Relaxed structures: Cu2ZnSnSe4

In Cu2ZnSnSe4, one Sn atom in 4 was replaced by Al, In or Sb. All runs used one cell of 32 atoms, in which the atoms and the lattice relaxed.

Al substituting for Sn in Cu2ZnSnSe4 (I-4), 1 in 4, relaxed in PBEsol (GPAW):
{"group": "I-4", "cell": {"a": 7.951, "c": 22.615}, "sites": [["Al", "2b", 0, 0, 0.5], ["Cu", "4e", 0, 0, 0.2486], ["Cu", "4f", 0, 0.5, 0.5004], ["Cu", "8g", 0.2449, 0.7511, 0.6233], ["Se", "8g", 0.0042, 0.2362, 0.8167], ["Se", "8g", 0.0042, 0.7485, 0.5605], ["Se", "8g", 0.005, 0.7341, 0.0656], ["Se", "8g", 0.005, 0.2333, 0.3153], ["Sn", "2a", 0, 0, 0], ["Sn", "2c", 0, 0.5, 0.25], ["Sn", "2d", 0, 0.5, 0.75], ["Zn", "8g", 0.243, 0.2487, 0.6227]]}

In substituting for Sn in Cu2ZnSnSe4 (I-4), 1 in 4, relaxed in PBEsol (GPAW):
{"group": "I-4", "cell": {"a": 7.985, "c": 22.753}, "sites": [["Cu", "4e", 0, 0, 0.2518], ["Cu", "4f", 0, 0.5, 0.5002], ["Cu", "8g", 0.2477, 0.2506, 0.8749], ["In", "2b", 0, 0, 0.5], ["Se", "8g", 0.004, 0.2324, 0.8142], ["Se", "8g", 0.0046, 0.2361, 0.3163], ["Se", "8g", 0.0048, 0.7345, 0.0653], ["Se", "8g", 0.0053, 0.7342, 0.5654], ["Sn", "2a", 0, 0, 0], ["Sn", "2c", 0, 0.5, 0.25], ["Sn", "2d", 0, 0.5, 0.75], ["Zn", "8g", 0.2466, 0.2524, 0.6241]]}

Sb substituting for Sn in Cu2ZnSnSe4 (I-4), 1 in 4, relaxed in PBEsol (GPAW):
{"group": "I-4", "cell": {"a": 8.04, "c": 22.637}, "sites": [["Cu", "4e", 0, 0, 0.2515], ["Cu", "4f", 0, 0.5, 0.0018], ["Cu", "8g", 0.2481, 0.75, 0.6251], ["Sb", "2b", 0, 0, 0.5], ["Se", "8g", 0.0031, 0.2362, 0.316], ["Se", "8g", 0.0036, 0.7245, 0.5665], ["Se", "8g", 0.0046, 0.7367, 0.066], ["Se", "8g", 0.0064, 0.2334, 0.814], ["Sn", "2a", 0, 0, 0], ["Sn", "2c", 0, 0.5, 0.25], ["Sn", "2d", 0, 0.5, 0.75], ["Zn", "8g", 0.246, 0.7503, 0.8744]]}
